Relaxed structures: AgCl

Biaxial strain was applied to AgCl in the (110) plane. Positive strain is tensile. The atoms and the rest of the lattice relaxed, so that the only stress is the imposed one.

AgCl (Fm-3m), relaxed in vdW-DF (SIESTA):
{"group": "Fm-3m", "cell": {"a": 5.777}, "sites": [["Ag", "4a", 0, 0, 0], ["Cl", "4b", 0, 0, 0.5]]}

AgCl (Fm-3m), -3% biaxial strain in the (110) plane, relaxed in PBEsol (VASP):
{"group": "Immm", "cell": {"a": 3.735, "b": 4.041, "c": 5.282}, "sites": [["Ag", "2c", 0, 0, 0.5], ["Cl", "2a", 0, 0, 0]]}

AgCl (Fm-3m), -3% biaxial strain in the (110) plane, relaxed in vdW-DF (SIESTA):
{"group": "Immm", "cell": {"a": 3.962, "b": 4.269, "c": 5.604}, "sites": [["Ag", "2b", 0, 0.5, 0.5], ["Cl", "2d", 0, 0.5, 0]]}

AgCl (Fm-3m), -1.5% biaxial strain in the (110) plane, relaxed in PBEsol (VASP):
{"group": "Immm", "cell": {"a": 3.793, "b": 3.942, "c": 5.363}, "sites": [["Ag", "2a", 0, 0, 0], ["Cl", "2c", 0, 0, 0.5]]}

AgCl (Fm-3m), -1.5% biaxial strain in the (110) plane, relaxed in vdW-DF (SIESTA):
{"group": "Immm", "cell": {"a": 4.024, "b": 4.174, "c": 5.69}, "sites": [["Ag", "2c", 0, 0, 0.5], ["Cl", "2a", 0, 0, 0]]}

AgCl (Fm-3m), +1.5% biaxial strain in the (110) plane, relaxed in PBEsol (VASP):
{"group": "Immm", "cell": {"a": 3.762, "b": 3.908, "c": 5.527}, "sites": [["Ag", "2c", 0, 0, 0.5], ["Cl", "2a", 0, 0, 0]]}

AgCl (Fm-3m), +1.5% biaxial strain in the (110) plane, relaxed in vdW-DF (SIESTA):
{"group": "Immm", "cell": {"a": 4.003, "b": 4.146, "c": 5.864}, "sites": [["Ag", "2a", 0, 0, 0], ["Cl", "2c", 0, 0, 0.5]]}

AgCl (Fm-3m), +3% biaxial strain in the (110) plane, relaxed in PBEsol (VASP):
{"group": "Immm", "cell": {"a": 3.68, "b": 3.966, "c": 5.609}, "sites": [["Ag", "2a", 0, 0, 0], ["Cl", "2c", 0, 0, 0.5]]}

AgCl (Fm-3m), +3% biaxial strain in the (110) plane, relaxed in vdW-DF (SIESTA):
{"group": "Immm", "cell": {"a": 3.925, "b": 4.208, "c": 5.95}, "sites": [["Ag", "2a", 0, 0, 0], ["Cl", "2c", 0, 0, 0.5]]}

AgCl (Fm-3m), +3% biaxial strain in the (110) plane, other dimensions held, relaxed in PBEsol (VASP):
{"group": "Immm", "cell": {"a": 3.85, "b": 3.966, "c": 5.609}, "sites": [["Ag", "2a", 0, 0, 0], ["Cl", "2c", 0, 0, 0.5]]}

AgCl (Fm-3m), +3% biaxial strain in the (110) plane, other dimensions held, relaxed in vdW-DF (SIESTA):
{"group": "Immm", "cell": {"a": 4.085, "b": 4.208, "c": 5.95}, "sites": [["Ag", "2c", 0, 0, 0.5], ["Cl", "2a", 0, 0, 0]]}
